Trigonal LiCoInF6 from first principles

The starting structure is that of LiZnInF6 (P321), with Zn replaced by Co.

Method
VASP relaxed the atoms and the lattice in PBE+U, with PBE PAW potentials (Li_sv, F, Co, In_d), a 520 eV cutoff, Gaussian smearing of 0.05 eV, U = 3.32 eV on Co d and 3×3×5 k-points along the computed cell's own vectors. r2SCAN was run once at that geometry, with no U, from the same starting spins. The spins are collinear and spin–orbit coupling is left out, so no moment has an orbital part. An atom's moment is the part within a sphere round it, so the atoms' moments needn't add up to the cell's. In a test, such moments on V to Ni lay typically 0.2 to 0.4 μB from measured ordered moments. In a test, a search of spin orders like the one below ended with antiparallel spins for three in four known antiferromagnets, and with parallel ones for seven in eight ferromagnets.

Computing times, on virtual CPUs of a shared server
Method | k-points | Work | Runs | Total CPU time
PBE+U (VASP) | 3×3×5 | 1 cell of 27 atoms, relaxed | 3 | 4.2 h
r2SCAN (VASP) | 3×3×5 | 1 cell of 27 atoms, fixed geometry | 1 | 1.9 h
A total includes any relaxation, mostly from another method's geometry, and further runs for band edges, spin states, other properties or references, whose cells and meshes can differ.

The PBE+U formation energy is against the pure elements, each relaxed by the same method but with no U on Co. It includes the fitted corrections of Wang et al. (2021) that the Materials Project uses: −0.462 eV for each F and −1.638 eV for each Co. In a test on known compounds, such values lay typically 0.05 eV per atom from measured enthalpies, and over 0.18 in one case of ten. It doesn't show whether the crystal is stable against other compounds.

Structure
The crystal is trigonal (P321). Its 27-atom cell in extended XYZ format, in Å:
27
Lattice="9.0932 0 0 -4.5466 7.875 0 0 0 4.6714" pbc="T T T"
Li 6.332 0 2.336
Li -3.166 5.484 2.336
Li 1.38 2.391 2.336
F -1.601 4.461 1.183
F 1.484 4.258 1.183
F 4.664 0.844 3.488
F 0.117 7.031 1.183
F 2.945 3.414 3.488
F 6.03 3.617 3.488
F -0.09 1.8 1.093
F 3.033 6.897 1.093
F 1.604 0.822 3.579
F -2.943 7.053 1.093
F 4.456 6.075 3.579
F 7.58 0.978 3.579
F 3.046 1.667 1.227
F 6.127 1.805 1.227
F -0.08 3.472 3.445
F 4.467 4.403 1.227
F -1.5 6.208 3.445
F 1.58 6.07 3.445
Co 3.21 0 0
Co -1.605 2.78 0
Co 2.941 5.095 0
In 0 0 0
In 0 5.25 2.31
In 4.547 2.625 2.361

Spin moments in μB, in the same order of atoms:
PBE+U: 0.00 0.00 0.00 0.02 0.02 0.02 0.02 0.02 0.02 0.02 0.02 0.02 0.02 0.02 0.02 0.02 0.02 0.02 0.02 0.02 0.02 2.80 2.80 2.80 0.00 0.01 0.01
r2SCAN: 0.00 0.00 0.00 0.03 0.03 0.03 0.03 0.03 0.03 0.03 0.03 0.03 0.03 0.03 0.03 0.03 0.03 0.03 0.03 0.03 0.03 2.78 2.78 2.78 0.00 0.01 0.01

Results
Property | Method and value
Net spin moment of the 27-atom cell | PBE+U gives 9.00 μB, r2SCAN gives 9.00 μB
Formation energy | PBE+U gives −2.750 eV/atom
Volume | PBE+U gives 12.39 Å³ per atom

In PBE+U the state given has parallel spins, and a gap at the computed k-points. Its spins started with sizes of 4 μB on Co. The crystal was first relaxed from a start with parallel spins, and one other pattern of signs was then tried at that geometry. The first state is the one given. The other had antiparallel spins that don't cancel, with a net moment of 3.00 μB for this cell, and lay within 1 meV per atom of Co of it, above or below. So small a difference leaves the true order open. The relaxation kept the symmetry of the atoms and their starting spins. Any distortions of under 0.02 Å were then averaged out.